Magnetic moments of DyEuOsB2 (Pnma)

The starting structure is that of Dy2OsC2 (Pnma), with the Dy on one of its sites replaced by Eu, and C replaced by B.

Method
VASP relaxed the atoms and the lattice in PBE+U, with PBE PAW potentials (B, Eu, Dy_3, Os), a 520 eV cutoff, Gaussian smearing of 0.1 eV, U = 6 eV on Eu f and 4×5×3 k-points along the computed cell's own vectors. The spins are collinear and spin–orbit coupling is left out, so no moment has an orbital part. An atom's moment is the part within a sphere round it, so the atoms' moments needn't add up to the cell's. In a test, a search of spin orders like the one below ended with antiparallel spins for three in four known antiferromagnets, and with parallel ones for seven in eight ferromagnets.

Computing times, on virtual CPUs of a shared server
Method | k-points | Work | Runs | Total CPU time
PBE+U (VASP) | 4×5×3 | 1 cell of 20 atoms, relaxed | 8 | 23 h
A total includes any relaxation, mostly from another method's geometry, and further runs for band edges, spin states, other properties or references, whose cells and meshes can differ.

The 4f electrons of Dy are frozen in the core, as in Dy³⁺, so no computed moment includes theirs. By Hund's rules the free ion has 10 μB, from spin and orbit together, and a crystal's field can lower that. The PBE+U formation energy is against the pure elements, each relaxed by the same method, and has no fitted corrections. In a test on known compounds, such values lay typically 0.05 eV per atom from measured enthalpies, and over 0.18 in one case of ten. It doesn't show whether the crystal is stable against other compounds.

Structure
The crystal is orthorhombic (Pnma). Its 20-atom cell in JSON:
{"lattice_angstrom": [[6.8859, 0.0, 0.0], [0.0, 5.3695, 0.0], [0.0, 0.0, 10.4865]], "species": ["B", "B", "B", "B", "B", "B", "B", "B", "Eu", "Eu", "Eu", "Eu", "Dy", "Dy", "Dy", "Dy", "Os", "Os", "Os", "Os"], "fractional": [[0.9714, 0.25, 0.2622], [0.0286, 0.75, 0.7378], [0.5286, 0.75, 0.7622], [0.4714, 0.25, 0.2378], [0.3174, 0.25, 0.5314], [0.6826, 0.75, 0.4686], [0.1826, 0.75, 0.0314], [0.8174, 0.25, 0.9686], [0.0218, 0.25, 0.7188], [0.9782, 0.75, 0.2812], [0.4782, 0.75, 0.2188], [0.5218, 0.25, 0.7812], [0.1906, 0.25, 0.0478], [0.8094, 0.75, 0.9522], [0.3094, 0.75, 0.5478], [0.6906, 0.25, 0.4522], [0.239, 0.25, 0.3524], [0.761, 0.75, 0.6476], [0.261, 0.75, 0.8524], [0.739, 0.25, 0.1476]]}

Spin moments in μB, without the 4f electrons of Dy, in the same order of atoms:
PBE+U: 0.00 0.00 0.00 0.00 −0.01 0.01 0.01 −0.01 6.69 −6.69 −6.69 6.69 0.04 −0.04 −0.04 0.04 0.05 −0.05 −0.05 0.05

Results
Net spin moment of the 20-atom cell, without the 4f electrons of Dy: PBE+U gives 0.00 μB
Formation energy: PBE+U gives −0.105 eV/atom
Volume: PBE+U gives 19.39 Å³ per atom

In PBE+U the state given has antiparallel spins that cancel, and no gap or one of under 0.1 eV. Its spins started with sizes of 7 μB on Eu. The crystal was first relaxed from a start with parallel spins, and two other patterns of signs were then tried at that geometry. The lower lay 9 meV per atom of Eu below the first state, so it was relaxed in its turn and is the one given. The first had parallel spins, with a net moment of 28.31 μB for this cell. So small a difference leaves the true order open. The relaxation kept the symmetry of the atoms and their starting spins. Any distortions of under 0.02 Å were then averaged out.